Relaxed structures: Na4Mg4Sb3P

One point defect at a time was put into Na4Mg4Sb3P: Na vacancy (site 4 of 4); Sb-on-P antisite. The perfect cell has 48 atoms. Its lattice was held, and the atoms relaxed.

A neutral Na vacancy (site 4 of 4) in Na4Mg4Sb3P (Cm), 48-atom cell, spin-polarized, relaxed in r2SCAN:
47
Lattice="-2.3209 4.0521 -9.7785 -9.2835 -8.037 0.0267 -9.2835 8.037 -0.0267" pbc="T T T"
Mg -6.891 4.088 -9.555
Mg -11.687 -3.954 -9.519
Mg -16.253 4.021 -9.527
Mg -11.609 4.011 -9.522
Mg -13.928 -0.037 -9.401
Mg -9.284 0.049 -9.367
Mg -13.922 8.097 -9.389
Mg -9.291 8.094 -9.402
Sb -18.582 5.375 -9.055
Sb -9.278 5.374 -9.067
Sb -13.929 5.383 -9.029
Sb -16.232 1.362 -8.909
Sb -11.621 1.352 -8.883
Sb -6.964 1.406 -8.942
Sb -11.606 9.444 -8.933
Sb -4.651 5.376 -8.738
Na -6.946 -1.322 -7.163
Na -11.596 6.684 -7.184
Na -11.569 -1.407 -7.073
Na -13.93 2.719 -7.11
Na -18.581 2.78 -7.075
Na -9.265 2.757 -7.117
Na -7.029 6.716 -7.127
Na -4.645 2.739 -7.016
Mg -11.601 3.842 -4.514
Mg -16.195 3.9 -4.509
Mg -6.998 3.914 -4.489
Mg -13.921 0.151 -4.398
Mg -9.284 0.168 -4.393
Mg -9.385 8.319 -4.26
Mg -11.607 -4.335 -4.197
Mg -4.534 0.273 -4.23
P -13.907 2.688 -4.173
P -9.292 2.7 -4.173
P -9.193 -5.256 -4.144
Sb -6.906 -1.313 -4.05
P -4.73 2.768 -4.123
Sb -11.6 6.634 -4.087
Sb -11.594 -1.396 -3.959
Sb -7.022 6.732 -4.016
Na -13.982 -2.815 -2.358
Na -9.21 -2.817 -2.365
Na -11.607 1.435 -2.385
Na -16.227 1.498 -2.402
Na -6.974 1.489 -2.41
Na -13.9 5.21 -2.406
Na -9.315 5.212 -2.387

A neutral Na vacancy (site 4 of 4) in Na4Mg4Sb3P (Cm), 48-atom cell, spin-polarized, relaxed in PBEsol:
47
Lattice="-2.3126 4.0417 -9.6406 -9.2505 -8.0069 0.0303 -9.2505 8.0069 -0.0303" pbc="T T T"
Mg -6.888 4.051 -9.584
Mg -2.377 4.052 -9.597
Mg -16.188 4.006 -9.468
Mg -11.567 3.987 -9.451
Mg -13.879 0 -9.377
Mg -13.868 8.079 -9.28
Mg -9.258 8.067 -9.288
Mg -9.249 0.05 -9.247
Sb -18.521 5.346 -8.913
Sb -13.873 5.368 -8.871
Sb -9.241 5.35 -8.915
Sb -6.938 1.419 -8.758
Sb -4.633 5.36 -8.805
Sb -11.561 9.433 -8.763
Sb -11.583 1.349 -8.7
Sb -16.174 1.37 -8.737
Na -11.588 -1.458 -6.975
Na -6.921 -1.319 -7.032
Na -13.882 2.719 -6.992
Na -9.235 2.766 -7.003
Na -11.548 6.662 -7.027
Na -6.945 6.66 -7.044
Na -18.521 2.795 -6.948
Na -4.616 2.815 -6.93
Mg -11.563 3.847 -4.462
Mg -16.133 3.9 -4.464
Mg -6.985 3.905 -4.453
Mg -13.866 0.145 -4.333
Mg -9.26 0.154 -4.345
Mg -4.522 0.275 -4.158
Mg -9.349 8.284 -4.185
Mg -11.563 -4.335 -4.098
P -13.856 2.684 -4.093
P -9.266 2.691 -4.099
P -4.723 2.771 -4.052
P -9.15 -5.231 -4.038
Sb -11.557 -1.402 -3.856
Sb -6.88 -1.299 -3.934
Sb -11.561 6.622 -3.921
Sb -6.998 6.71 -3.936
Na -16.146 1.528 -2.369
Na -6.98 1.518 -2.372
Na -13.959 -2.813 -2.303
Na -9.157 -2.813 -2.298
Na -11.557 1.454 -2.345
Na -13.862 5.144 -2.338
Na -9.268 5.144 -2.329

A neutral Sb-on-P antisite in Na4Mg4Sb3P (Cm), 48-atom cell, relaxed in r2SCAN:
48
Lattice="-2.3209 4.0521 -9.7785 -9.2835 -8.037 0.0267 -9.2835 8.037 -0.0267" pbc="T T T"
Mg -11.604 -3.993 -9.484
Mg -16.238 4.027 -9.449
Mg -11.606 4.041 -9.413
Mg -6.967 4.03 -9.424
Mg -13.936 8.087 -9.351
Mg -9.28 8.088 -9.359
Mg -13.904 0.04 -9.348
Mg -9.296 0.052 -9.348
Sb -18.562 5.39 -9.041
Sb -13.93 5.392 -8.989
Sb -9.282 5.394 -8.994
Sb -4.64 5.38 -9.001
Sb -11.61 9.421 -8.953
Sb -16.23 1.368 -8.891
Sb -11.603 1.388 -8.83
Sb -6.973 1.375 -8.849
Na -11.587 -1.368 -7.165
Na -6.989 -1.356 -7.158
Na -18.578 2.772 -7.189
Na -11.611 6.704 -7.198
Na -6.944 6.687 -7.198
Na -13.927 2.753 -7.092
Na -9.283 2.766 -7.086
Na -4.631 2.76 -7.106
Mg -11.59 3.836 -4.476
Mg -6.979 3.836 -4.477
Mg -11.79 -4.067 -4.422
Mg -13.928 0.195 -4.45
Mg -9.284 0.198 -4.431
Mg -4.64 0.194 -4.449
Mg -16.061 3.973 -4.448
Mg -9.283 8.002 -4.44
P -13.872 2.706 -4.128
P -9.284 2.709 -4.139
P -4.696 2.704 -4.137
Sb -11.649 6.635 -4.085
Sb -6.919 6.634 -4.086
Sb -9.285 -5.318 -4.045
Sb -11.623 -1.289 -4.038
Sb -6.945 -1.289 -4.03
Na -16.158 1.389 -2.365
Na -9.285 5.195 -2.378
Na -13.962 -2.771 -2.309
Na -9.286 -2.642 -2.29
Na -11.611 1.434 -2.339
Na -6.955 1.435 -2.34
Na -2.409 1.385 -2.347
Na -13.887 5.272 -2.321

A neutral Sb-on-P antisite in Na4Mg4Sb3P (Cm), 48-atom cell, relaxed in PBEsol:
48
Lattice="-2.3126 4.0417 -9.6406 -9.2505 -8.0069 0.0303 -9.2505 8.0069 -0.0303" pbc="T T T"
Mg -11.563 -3.977 -9.439
Mg -16.179 4.004 -9.383
Mg -6.943 4.007 -9.359
Mg -11.565 4.025 -9.332
Mg -9.248 8.069 -9.25
Mg -13.849 0.044 -9.242
Mg -9.269 0.058 -9.248
Mg -13.887 8.066 -9.244
Sb -18.496 5.367 -8.913
Sb -13.884 5.374 -8.85
Sb -9.248 5.377 -8.856
Sb -4.622 5.356 -8.869
Sb -11.57 9.4 -8.788
Sb -16.168 1.365 -8.714
Sb -6.953 1.372 -8.675
Sb -11.562 1.389 -8.643
Na -11.541 -1.386 -7.052
Na -18.514 2.785 -7.073
Na -6.917 6.646 -7.083
Na -11.569 6.675 -7.083
Na -6.973 -1.368 -7.042
Na -13.884 2.766 -6.987
Na -9.245 2.778 -6.982
Na -4.613 2.77 -7.004
Mg -11.548 3.829 -4.453
Mg -6.954 3.829 -4.45
Mg -11.745 -4.046 -4.39
Mg -13.874 0.196 -4.426
Mg -9.251 0.199 -4.4
Mg -4.628 0.193 -4.42
Mg -16.008 3.965 -4.419
Mg -9.249 7.973 -4.387
P -13.822 2.703 -4.063
P -9.25 2.706 -4.072
P -4.68 2.699 -4.072
Sb -11.613 6.612 -3.985
Sb -6.887 6.611 -3.985
Sb -9.252 -5.292 -3.948
Sb -11.581 -1.283 -3.942
Sb -6.921 -1.282 -3.929
Na -16.066 1.409 -2.339
Na -2.434 1.406 -2.318
Na -11.564 1.458 -2.309
Na -6.937 1.459 -2.309
Na -9.253 5.15 -2.324
Na -13.841 5.216 -2.267
Na -13.906 -2.796 -2.25
Na -9.256 -2.633 -2.221
